Crystal record: WSe3O12 (R-3)

WSe3O12 was modelled from TeO3 (R-3c) by replacing Te by W, then replacing 75% of the W by Se in an ordered pattern.

We optimised the atoms and lattice with plane-wave r2SCAN in VASP, keeping the symmetry. We then ran the hybrid HSE06 (VASP) on the result. For comparison we relaxed it with PBEsol (VASP) and the machine-learned potential SevenNet-l3i5.

Computing times, on virtual CPUs of a shared Intel Xeon server
Method | k-points | One run
r2SCAN (VASP) | 5×5×5 | 4.8 min on 1 CPU
PBEsol (VASP) | 5×5×5 | 2.5 min on 1 CPU
mBJ (VASP) | 5×5×5 | 28 min on 1 CPU
DD-r2SCANH (VASP) | 3×3×3 | 5.6 min on 12 CPUs
HSE06 (VASP) | 3×3×3 | 5.8 min on 12 CPUs
SevenNet-l3i5 | n/a | 1.3 s on 1 CPU
One run is the wall time to compute the 16-atom cell from scratch, at fixed geometry with those k-points, plus any analysis of its bands, orbitals and charges, which differs between methods. One run of DD-r2SCANH (VASP) leaves out the run for its permittivity.

Spin-orbit coupling is left out of the properties listed below, though the crystal holds W.

Property | Method and value
Band gap (eV) | r2SCAN gives 1.44, HSE06 gives 2.49, PBEsol gives 1.00
Formation energy (eV/atom) | r2SCAN gives −0.750, PBEsol gives −0.784
Volume per atom (Å³) | r2SCAN gives 10.16, PBEsol gives 10.32, SevenNet-l3i5 gives 10.62
Bulk modulus (GPa) | SevenNet-l3i5 gives 106
Harmonic-mean electron mass (m_e) | r2SCAN gives 0.532, PBEsol gives 0.486
Harmonic-mean hole mass (m_e) | r2SCAN gives 2.17, PBEsol gives 2.17

In r2SCAN the gap is indirect; the valence edge is mainly O p; the conduction edge is mainly O p. mBJ in the program VASP disagrees on the harmonic-mean electron mass, giving 0.702 m_e.

At 0 K, SevenNet-l3i5 finds no imaginary vibration in a supercell of 64 atoms.

{"space_group": "R-3 (No. 148, hexagonal axes)", "abc_angstrom": [4.753, 4.753, 24.942], "angles": [90, 90, 120], "sites": [["O", "18f", 0.3857, 0.0155, 0.1224], ["O", "18f", 0.3346, 0.0277, 0.2929], ["Se", "6c", 0, 0, 0.253], ["Se", "3a", 0, 0, 0], ["W", "3b", 0, 0, 0.5]]}

W has 6 O at 1.90 Å; Se has 6 O at 1.77 to 1.82 Å.